Relaxed structures: InGaSb2

In InGaSb2, every Ga atom was replaced by B, Al or Au. Each began in the structure of InGaSb2, and the atoms and the lattice relaxed within its symmetry.

InAlSb2 (R3m), held on the lattice of InGaSb2, relaxed in PBE:
{"group": "R3m", "cell": {"a": 4.546, "c": 22.302}, "sites": [["Al", "3a", 0, 0, 0.9997], ["In", "3a", 0, 0, 0.5006], ["Sb", "3a", 0, 0, 0.1204], ["Sb", "3a", 0, 0, 0.6293]]}
